Relaxed structures: SnSe

In SnSe, one Sn atom in 16 was replaced by B, Y or Lu. All runs used one cell of 32 atoms, in which the atoms and the lattice relaxed.

SnSe (Fm-3m), relaxed in r2SCAN+SOC (our DFT code):
{"group": "Fm-3m", "cell": {"a": 6.02}, "sites": [["Se", "4b", 0, 0, 0.5], ["Sn", "4a", 0, 0, 0]]}

SnSe (Fm-3m), relaxed in rev-vdW-DF2 (CP2K):
{"group": "Fm-3m", "cell": {"a": 6.104}, "sites": [["Se", "4b", 0, 0, 0.5], ["Sn", "4a", 0, 0, 0]]}

B substituting for Sn in SnSe (Fm-3m), 1 in 16, relaxed in r2SCAN (our DFT code) (doubtful):
{"group": "R3m", "cell": {"a": 17.393, "c": 10.341}, "sites": [["B", "3a", 0, 0, 0.8547], ["Se", "3a", 0, 0, 0.4911], ["Se", "9b", 0.0084, 0.5042, 0.5081], ["Se", "9b", 0.0912, 0.1825, 0.1776], ["Se", "9b", 0.1301, 0.065, 0.8441], ["Se", "18c", 0.0877, 0.4098, 0.166], ["Sn", "9b", 0.0004, 0.5002, 0.9912], ["Sn", "9b", 0.0866, 0.1732, 0.6695], ["Sn", "9b", 0.1662, 0.0831, 0.3435], ["Sn", "18c", 0.0101, 0.2544, 0.0094]]}

B substituting for Sn in SnSe (Fm-3m), 1 in 16, relaxed in PBEsol (our DFT code):
{"group": "R3m", "cell": {"a": 16.841, "c": 10.369}, "sites": [["B", "3a", 0, 0, 0.8642], ["Se", "3a", 0, 0, 0.5021], ["Se", "9b", 0, 0.5, 0.5025], ["Se", "9b", 0.0883, 0.1765, 0.1815], ["Se", "9b", 0.1349, 0.0675, 0.8517], ["Se", "18c", 0.0817, 0.4124, 0.1685], ["Sn", "9b", 0.0003, 0.5002, 0.9943], ["Sn", "9b", 0.086, 0.172, 0.6615], ["Sn", "9b", 0.1673, 0.0837, 0.3376], ["Sn", "18c", 0.0054, 0.251, 0.006]]}

B substituting for Sn in SnSe (Fm-3m), 1 in 16, relaxed in r2SCAN+SOC (our DFT code):
{"group": "R3m", "cell": {"a": 17.376, "c": 10.359}, "sites": [["B", "3a", 0, 0, 0.8532], ["Se", "3a", 0, 0, 0.4914], ["Se", "9b", 0.0087, 0.5043, 0.509], ["Se", "9b", 0.091, 0.1819, 0.1769], ["Se", "9b", 0.1301, 0.0651, 0.8425], ["Se", "18c", 0.0874, 0.4096, 0.1651], ["Sn", "9b", 0.0008, 0.5004, 0.9901], ["Sn", "9b", 0.0866, 0.1733, 0.6688], ["Sn", "9b", 0.1664, 0.0832, 0.343], ["Sn", "18c", 0.01, 0.2542, 0.0091]]}

B substituting for Sn in SnSe (Fm-3m), 1 in 16, relaxed in HSE06 (our DFT code):
{"group": "R3m", "cell": {"a": 17.409, "c": 10.34}, "sites": [["B", "3a", 0, 0, 0.8546], ["Se", "3a", 0, 0, 0.4915], ["Se", "9b", 0.0075, 0.5038, 0.5068], ["Se", "9b", 0.092, 0.1839, 0.1768], ["Se", "9b", 0.1296, 0.0648, 0.8446], ["Se", "18c", 0.088, 0.411, 0.1646], ["Sn", "9b", 0.0863, 0.1726, 0.6712], ["Sn", "9b", 0.1663, 0.0831, 0.3446], ["Sn", "9b", 0.1667, 0.3333, 0.3234], ["Sn", "18c", 0.0109, 0.2555, 0.0107]]}

B substituting for Sn in SnSe (Fm-3m), 1 in 16, relaxed in rev-vdW-DF2 (CP2K):
{"group": "R3m", "cell": {"a": 17.307, "c": 10.604}, "sites": [["B", "3a", 0, 0, 0.8682], ["Se", "3a", 0, 0, 0.5006], ["Se", "9b", 0.0009, 0.5004, 0.5024], ["Se", "9b", 0.0889, 0.1777, 0.1799], ["Se", "9b", 0.1325, 0.0662, 0.8538], ["Se", "18c", 0.083, 0.4126, 0.1683], ["Sn", "9b", 0.001, 0.5005, 0.9931], ["Sn", "9b", 0.086, 0.172, 0.6629], ["Sn", "9b", 0.1665, 0.0833, 0.337], ["Sn", "18c", 0.006, 0.252, 0.0058]]}

Y substituting for Sn in SnSe (Fm-3m), 1 in 16, relaxed in r2SCAN (our DFT code):
{"group": "Im-3m", "cell": {"a": 12.05}, "sites": [["Se", "8c", 0.25, 0.25, 0.25], ["Se", "12d", 0, 0.25, 0.5], ["Se", "12e", 0, 0, 0.2415], ["Sn", "6b", 0, 0, 0.5], ["Sn", "24h", 0, 0.2506, 0.2506], ["Y", "2a", 0, 0, 0]]}

Y substituting for Sn in SnSe (Fm-3m), 1 in 16, relaxed in PBEsol (our DFT code):
{"group": "Im-3m", "cell": {"a": 11.911}, "sites": [["Se", "8c", 0.25, 0.25, 0.25], ["Se", "12d", 0, 0.25, 0.5], ["Se", "12e", 0, 0, 0.242], ["Sn", "6b", 0, 0, 0.5], ["Sn", "24h", 0, 0.2505, 0.2505], ["Y", "2a", 0, 0, 0]]}

Y substituting for Sn in SnSe (Fm-3m), 1 in 16, relaxed in vdW-DF2 (VASP):
{"group": "Im-3m", "cell": {"a": 12.566}, "sites": [["Se", "8c", 0.25, 0.25, 0.25], ["Se", "12d", 0, 0.25, 0.5], ["Se", "12e", 0, 0, 0.238], ["Sn", "6b", 0, 0, 0.5], ["Sn", "24h", 0, 0.2505, 0.2505], ["Y", "2a", 0, 0, 0]]}

Y substituting for Sn in SnSe (Fm-3m), 1 in 16, relaxed in r2SCAN+SOC (our DFT code):
{"group": "Im-3m", "cell": {"a": 12.047}, "sites": [["Se", "8c", 0.25, 0.25, 0.25], ["Se", "12d", 0, 0.25, 0.5], ["Se", "12e", 0, 0, 0.2415], ["Sn", "6b", 0, 0, 0.5], ["Sn", "24h", 0, 0.2506, 0.2506], ["Y", "2a", 0, 0, 0]]}

Y substituting for Sn in SnSe (Fm-3m), 1 in 16, relaxed in HSE06 (our DFT code):
{"group": "Im-3m", "cell": {"a": 12.042}, "sites": [["Se", "8c", 0.25, 0.25, 0.25], ["Se", "12d", 0, 0.25, 0.5], ["Se", "12e", 0, 0, 0.2412], ["Sn", "6b", 0, 0, 0.5], ["Sn", "24h", 0, 0.2505, 0.2505], ["Y", "2a", 0, 0, 0]]}

Y substituting for Sn in SnSe (Fm-3m), 1 in 16, relaxed in rev-vdW-DF2 (CP2K):
{"group": "Im-3m", "cell": {"a": 12.199}, "sites": [["Se", "8c", 0.25, 0.25, 0.25], ["Se", "12d", 0, 0.25, 0.5], ["Se", "12e", 0, 0, 0.2392], ["Sn", "6b", 0, 0, 0.5], ["Sn", "24h", 0, 0.2503, 0.2503], ["Y", "2a", 0, 0, 0]]}

Lu substituting for Sn in SnSe (Fm-3m), 1 in 16, relaxed in r2SCAN (our DFT code):
{"group": "Im-3m", "cell": {"a": 12.033}, "sites": [["Lu", "2a", 0, 0, 0], ["Se", "8c", 0.25, 0.25, 0.25], ["Se", "12d", 0, 0.25, 0.5], ["Se", "12e", 0, 0, 0.238], ["Sn", "6b", 0, 0, 0.5], ["Sn", "24h", 0, 0.2502, 0.2502]]}

Lu substituting for Sn in SnSe (Fm-3m), 1 in 16, relaxed in PBEsol (our DFT code):
{"group": "Im-3m", "cell": {"a": 11.896}, "sites": [["Lu", "2a", 0, 0, 0], ["Se", "8c", 0.25, 0.25, 0.25], ["Se", "12d", 0, 0.25, 0.5], ["Se", "12e", 0, 0, 0.2388], ["Sn", "6b", 0, 0, 0.5], ["Sn", "24h", 0, 0.2502, 0.2502]]}

Lu substituting for Sn in SnSe (Fm-3m), 1 in 16, relaxed in vdW-DF2 (VASP):
{"group": "Im-3m", "cell": {"a": 12.555}, "sites": [["Lu", "2a", 0, 0, 0], ["Se", "8c", 0.25, 0.25, 0.25], ["Se", "12d", 0, 0.25, 0.5], ["Se", "12e", 0, 0, 0.2352], ["Sn", "6b", 0, 0, 0.5], ["Sn", "24h", 0, 0.2502, 0.2502]]}

Lu substituting for Sn in SnSe (Fm-3m), 1 in 16, relaxed in WC (GPAW):
{"group": "Im-3m", "cell": {"a": 11.889}, "sites": [["Lu", "2a", 0, 0, 0], ["Se", "8c", 0.25, 0.25, 0.25], ["Se", "12d", 0, 0.25, 0.5], ["Se", "12e", 0, 0, 0.2391], ["Sn", "6b", 0, 0, 0.5], ["Sn", "24h", 0, 0.2502, 0.2502]]}

Lu substituting for Sn in SnSe (Fm-3m), 1 in 16, relaxed in r2SCAN+SOC (our DFT code):
{"group": "Im-3m", "cell": {"a": 12.029}, "sites": [["Lu", "2a", 0, 0, 0], ["Se", "8c", 0.25, 0.25, 0.25], ["Se", "12d", 0, 0.25, 0.5], ["Se", "12e", 0, 0, 0.238], ["Sn", "6b", 0, 0, 0.5], ["Sn", "24h", 0, 0.2502, 0.2502]]}

Lu substituting for Sn in SnSe (Fm-3m), 1 in 16, relaxed in HSE06 (our DFT code):
{"group": "Im-3m", "cell": {"a": 12.029}, "sites": [["Lu", "2a", 0, 0, 0], ["Se", "8c", 0.25, 0.25, 0.25], ["Se", "12d", 0, 0.25, 0.5], ["Se", "12e", 0, 0, 0.2387], ["Sn", "6b", 0, 0, 0.5], ["Sn", "24h", 0, 0.2502, 0.2502]]}

Lu substituting for Sn in SnSe (Fm-3m), 1 in 16, relaxed in rev-vdW-DF2 (CP2K):
{"group": "Im-3m", "cell": {"a": 12.184}, "sites": [["Lu", "2a", 0, 0, 0], ["Se", "8c", 0.25, 0.25, 0.25], ["Se", "12d", 0, 0.25, 0.5], ["Se", "12e", 0, 0, 0.2361], ["Sn", "6b", 0, 0, 0.5], ["Sn", "24h", 0, 0.25, 0.25]]}
